Relaxed structures: TiMoPd2Si4

In TiMoPd2Si4, one Pd atom in 8 (next to 2 Pd, 8 Si and 4 Ti) was replaced by Li, Cd or Au. All runs used one cell of 32 atoms, in which the atoms and the lattice relaxed.

Li substituting for Pd (next to 2 Pd, 8 Si and 4 Ti) in TiMoPd2Si4 (P4/mmm), 1 in 8, relaxed in PBEsol (GPAW):
{"group": "I4/mmm", "cell": {"a": 8.208, "c": 13.099}, "sites": [["Li", "2b", 0, 0, 0.5], ["Mo", "8f", 0.25, 0.25, 0.25], ["Pd", "2a", 0, 0, 0], ["Pd", "4c", 0, 0.5, 0], ["Pd", "4d", 0, 0.5, 0.25], ["Pd", "4e", 0, 0, 0.2393], ["Si", "16n", 0, 0.2476, 0.3652], ["Si", "16n", 0, 0.2534, 0.1261], ["Ti", "8h", 0.2371, 0.2371, 0.5]]}

Cd substituting for Pd (next to 2 Pd, 8 Si and 4 Ti) in TiMoPd2Si4 (P4/mmm), 1 in 8, relaxed in PBEsol (GPAW):
{"group": "I4/mmm", "cell": {"a": 8.248, "c": 13.181}, "sites": [["Cd", "2b", 0, 0, 0.5], ["Mo", "8f", 0.25, 0.25, 0.25], ["Pd", "2a", 0, 0, 0], ["Pd", "4c", 0, 0.5, 0], ["Pd", "4d", 0, 0.5, 0.25], ["Pd", "4e", 0, 0, 0.2473], ["Si", "16n", 0, 0.248, 0.128], ["Si", "16n", 0, 0.2609, 0.3647], ["Ti", "8h", 0.2431, 0.2431, 0.5]]}

Au substituting for Pd (next to 2 Pd, 8 Si and 4 Ti) in TiMoPd2Si4 (P4/mmm), 1 in 8, relaxed in PBEsol (GPAW):
{"group": "I4/mmm", "cell": {"a": 8.249, "c": 13.092}, "sites": [["Au", "2b", 0, 0, 0.5], ["Mo", "8f", 0.25, 0.25, 0.25], ["Pd", "2a", 0, 0, 0], ["Pd", "4c", 0, 0.5, 0], ["Pd", "4d", 0, 0.5, 0.25], ["Pd", "4e", 0, 0, 0.2484], ["Si", "16n", 0, 0.2492, 0.129], ["Si", "16n", 0, 0.2571, 0.3669], ["Ti", "8h", 0.2468, 0.2468, 0.5]]}
